Ti3Se3S2Te (Cm)

This crystal was modelled from Hf3S5Te (P31m; itself made from HfS2 by substitution) by replacing Hf by Ti, then replacing 60% of the S by Se in an ordered pattern.

The geometry is from r2SCAN+D3(BJ) (VASP, 450 eV cutoff) under symmetry constraints. Single-point runs followed with the hybrid HSE06+D3(BJ) (VASP). Values from rev-vdW-DF2 (VASP) and BEEF-vdW (VASP) follow a separate relaxation.

Computing times, on virtual CPUs of a shared Intel Xeon server
Method | k-points | One run
r2SCAN+D3(BJ) (VASP) | 6×6×6 | not given
r2SCAN+D3(BJ) (GPAW) | 6×6×6 | 4.2 min on 8 CPUs
rev-vdW-DF2 (VASP) | 6×6×6 | not given
BEEF-vdW (VASP) | 6×6×6 | not given
r2SCAN+rVV10 (VASP) | 6×6×6 | not given
HSE06+D3(BJ) (VASP) | 6×6×6 | not given
One run is the wall time to compute the 9-atom cell from scratch, at fixed geometry with those k-points, plus any analysis of its bands, orbitals and charges, which differs between methods. HSE06+D3(BJ) (VASP) takes its exact exchange from every second k-point along each axis.

The formation energy's elemental references include the S8 molecule. HSE06+D3(BJ) tends to make a metal's bands too wide and its moments too large, so a GGA is often nearer to measurement. BEEF-vdW is a GGA with nonlocal correlation for dispersion forces, fitted with surface chemistry in mind. The density of states is a broadened average over interpolated bands, and can be 20% or more from the value at the Fermi level itself.

The crystal is monoclinic, Cm (No. 8), with a = 6.103 Å, b = 10.567 Å, c = 6.131 Å, β = 91.1°. Its sites are S 4b (0.340, 0.3353, 0.230); Se 4b (0.495, 0.1657, 0.758), 2a (0.335, 0, 0.256); Te 2a (0.996, 0, 0.718); Ti 4b (0.168, 0.1721, 0.017), 2a (0.665, 0, 0.017).

Property | r2SCAN+D3(BJ) | HSE06+D3(BJ) | rev-vdW-DF2 | BEEF-vdW
Formation energy (eV/atom) | −1.317 | n/a | −1.190 | −1.119
Volume per atom (Å³) | 21.96 | n/a | 21.68 | 23.88
Density of states within 0.4 eV of E_F (states/eV per atom) | 0.33 | 0.18 | 0.40 | 0.43

It has no band gap in r2SCAN+D3(BJ), and the states at the Fermi level are mainly Ti d. It has none in HSE06+D3(BJ) either. The tight-binding model GFN1-xTB has no result, as it relaxes the crystal to another structure.

Its r2SCAN+D3(BJ) energy of mixing from Ti3S5Te and Ti3Se5Te in the P31m structure is −5 meV/atom.